Relaxed structures: Hf3SnSe8

Sheets with different numbers of (100) layers were taken from layered Hf3SnSe8, stacked as in the bulk. Indices refer to the conventional cell of the ordered crystal (P2/m). On the hexagonal axes of the simpler crystal in which Sn and Hf aren't told apart, (100) is of the type {0001}. Each sheet stands free in vacuum, and its atoms and in-plane lattice relaxed.

Hf3SnSe8 (P2/m), relaxed in HSE06+D3 (VASP):
{"group": "P2/m", "cell": {"a": 6.379, "b": 7.537, "c": 6.512, "beta": 90.0}, "sites": [["Hf", "1f", 0, 0.5, 0.5], ["Hf", "2i", 0, 0.2524, 0], ["Se", "2m", 0.244, 0, 0.8368], ["Se", "2n", 0.2439, 0.5, 0.8327], ["Se", "4o", 0.2454, 0.2536, 0.3309], ["Sn", "1c", 0, 0, 0.5]]}

Hf3SnSe8 (P2/m), relaxed in SCAN+rVV10 (VASP):
{"group": "P2/m", "cell": {"a": 6.243, "b": 7.547, "c": 6.524, "beta": 90.11}, "sites": [["Hf", "1f", 0, 0.5, 0.5], ["Hf", "2i", 0, 0.2521, 0], ["Se", "2m", 0.2498, 0, 0.8399], ["Se", "2n", 0.2481, 0.5, 0.833], ["Se", "4o", 0.2506, 0.2549, 0.3307], ["Sn", "1c", 0, 0, 0.5]]}

A sheet of Hf3SnSe8 (P2/m), 1 layer, relaxed in HSE06+D3 (VASP):
12
Lattice="6.5187 0 0 0 7.5492 0 0 0 16.1879" pbc="T T F"
Se 5.451 0 6.538
Se 2.158 1.914 6.526
Se 5.429 3.775 6.539
Se 2.158 5.635 6.526
Sn 3.259 0 8.094
Hf 0 1.906 8.094
Hf 3.259 3.775 8.094
Hf 0 5.644 8.094
Se 1.089 3.775 9.648
Se 1.068 0 9.65
Se 4.361 1.914 9.662
Se 4.361 5.635 9.662

A sheet of Hf3SnSe8 (P2/m), 1 layer, relaxed in rVV10 (our DFT code):
12
Lattice="6.6213 0 0 0 7.6853 0 0 0 16.1879" pbc="T T F"
Se 5.59 0 6.5
Se 2.183 1.979 6.491
Se 5.51 3.843 6.504
Se 2.183 5.706 6.491
Sn 3.311 0 8.094
Hf 0 1.944 8.094
Hf 3.311 3.843 8.094
Hf 0 5.741 8.094
Se 1.032 0 9.688
Se 4.438 1.979 9.697
Se 1.111 3.843 9.684
Se 4.438 5.706 9.697

A sheet of Hf3SnSe8 (P2/m), 1 layer, relaxed in r2SCAN+D3(BJ) (our DFT code):
12
Lattice="6.544 0 0 0 7.5869 0 0 0 16.1879" pbc="T T F"
Se 5.474 0 6.537
Se 2.167 1.924 6.525
Se 5.451 3.793 6.54
Se 2.167 5.663 6.525
Sn 3.272 0 8.094
Hf 0 1.916 8.094
Hf 3.272 3.793 8.094
Hf 0 5.671 8.094
Se 1.093 3.793 9.648
Se 1.07 0 9.651
Se 4.377 1.924 9.662
Se 4.377 5.663 9.662

A sheet of Hf3SnSe8 (P2/m), 1 layer, relaxed in SCAN+rVV10 (VASP):
12
Lattice="6.5185 0 0 0 7.5545 0 0 0 16.1879" pbc="T T F"
Se 5.465 0 6.538
Se 2.153 1.924 6.528
Se 5.427 3.777 6.55
Se 2.153 5.63 6.528
Sn 3.259 0 8.094
Hf 0 1.907 8.094
Hf 3.259 3.777 8.094
Hf 0 5.648 8.094
Se 1.054 0 9.65
Se 1.091 3.777 9.638
Se 4.365 1.924 9.66
Se 4.365 5.63 9.66

A sheet of Hf3SnSe8 (P2/m), 2 layers, relaxed in HSE06+D3 (VASP):
24
Lattice="6.5126 0 0 0 7.5412 0 0 0 22.3444" pbc="T T F"
Se 5.455 0 6.426
Se 2.158 1.915 6.414
Se 5.431 3.771 6.431
Se 2.158 5.626 6.414
Sn 3.26 0 7.97
Hf 0.004 1.903 7.989
Hf 3.265 3.771 7.988
Hf 0.004 5.638 7.989
Se 1.072 0 9.539
Se 4.36 1.909 9.549
Se 1.096 3.771 9.541
Se 4.36 5.632 9.549
Se 5.453 0 12.806
Se 2.166 1.909 12.796
Se 5.429 3.771 12.803
Se 2.166 5.632 12.796
Sn 3.265 0 14.374
Hf 0.008 1.903 14.355
Hf 3.26 3.771 14.357
Hf 0.008 5.638 14.355
Se 1.07 0 15.918
Se 4.367 1.915 15.93
Se 1.094 3.771 15.913
Se 4.367 5.626 15.93

A sheet of Hf3SnSe8 (P2/m), 2 layers, relaxed in rVV10 (our DFT code):
24
Lattice="6.6279 0 0 0 7.679 0 0 0 22.3444" pbc="T T F"
Se 5.606 0 6.456
Se 2.184 1.983 6.452
Se 5.521 3.84 6.467
Se 2.184 5.696 6.452
Sn 3.319 0 8.033
Hf 6.627 1.942 8.062
Hf 3.32 3.84 8.061
Hf 6.627 5.737 8.062
Se 1.038 0 9.651
Se 4.445 1.974 9.658
Se 1.123 3.84 9.651
Se 4.445 5.705 9.658
Se 5.603 0 12.694
Se 2.196 1.974 12.686
Se 5.517 3.84 12.693
Se 2.196 5.705 12.686
Sn 3.322 0 14.311
Hf 0.013 1.942 14.282
Hf 3.32 3.84 14.284
Hf 0.013 5.737 14.282
Se 1.035 0 15.888
Se 4.456 1.983 15.893
Se 1.119 3.84 15.878
Se 4.456 5.696 15.893

A sheet of Hf3SnSe8 (P2/m), 2 layers, relaxed in r2SCAN+D3(BJ) (our DFT code):
24
Lattice="6.5394 0 0 0 7.5812 0 0 0 22.3444" pbc="T T F"
Se 5.48 0 6.483
Se 2.167 1.924 6.471
Se 5.455 3.791 6.488
Se 2.167 5.657 6.471
Sn 3.274 0 8.028
Hf 0.004 1.914 8.047
Hf 3.278 3.791 8.042
Hf 0.004 5.667 8.047
Se 1.072 0 9.599
Se 4.377 1.922 9.606
Se 1.102 3.791 9.599
Se 4.377 5.66 9.606
Se 5.479 0 12.746
Se 2.175 1.922 12.738
Se 5.45 3.791 12.745
Se 2.175 5.66 12.738
Sn 3.278 0 14.316
Hf 0.009 1.914 14.297
Hf 3.274 3.791 14.302
Hf 0.009 5.667 14.297
Se 1.072 0 15.862
Se 4.385 1.924 15.873
Se 1.097 3.791 15.856
Se 4.385 5.657 15.873
